Crystal record: BaGeTe3 (P-1)

BaGeTe3 was derived from BaSiTe3 (P-1) by replacing Si by Ge.

VASP relaxed the cell in PBEsol, with PBE PAW potentials (Ge_d, Te, Ba_sv_GW), a 520 eV cutoff, Gaussian smearing of 0.02 eV. A copy was also relaxed with the machine-learned potential PET-OMAD-S and r2SCAN (VASP).

Computing times, on virtual CPUs of a shared Intel Xeon server
Method | k-points | One run
PBEsol (VASP) | 5×4×3 | 2.6 min on 4 CPUs
r2SCAN (VASP) | 5×4×3 | 2.7 min on 12 CPUs
HSEsol (VASP) | 3×2×2 | 3.3 min on 12 CPUs
PET-OMAD-S | n/a | under 1 s on 1 CPU
One run is the wall time to compute the 10-atom cell from scratch, at fixed geometry with those k-points, plus any analysis of its bands, orbitals and charges, which differs between methods.

Spin-orbit coupling is left out of the properties listed below, though the crystal holds Te.

The crystal is triclinic (P-1). Its primitive cell in POSCAR format:
BaGeTe3
1.0
5.7998 -0.1288 -0.1792
0.2248 7.6436 -0.087
0.5896 1.4197 7.9755
Ge Te Ba
2 6 2
Direct
0.9966 0.3116 0.6482
0.0034 0.6884 0.3518
0.2166 0.6153 0.6386
0.7834 0.3847 0.3614
0.2377 0.7341 0.0709
0.7623 0.2659 0.9291
0.2712 0.0522 0.6148
0.7288 0.9478 0.3852
0.2419 0.1738 0.1742
0.7581 0.8262 0.8258

Property | Method and value
Band gap (eV) | PBEsol gives 0.00, r2SCAN gives 0.88
Formation energy (eV/atom) | PBEsol gives −0.674, PET-OMAD-S gives −0.668, r2SCAN gives −0.842
Volume per atom (Å³) | PBEsol gives 35.53, PET-OMAD-S gives 35.71, r2SCAN gives 38.71
Bulk modulus (GPa) | PET-OMAD-S gives 17
Harmonic-mean electron mass (m_e) | r2SCAN gives 0.381

It has no band gap in PBEsol. MS0 in the program VASP has no result, as its relaxation didn't settle in 14 steps.

At 0 K, PET-OMAD-S finds a vibration that is very soft or unstable.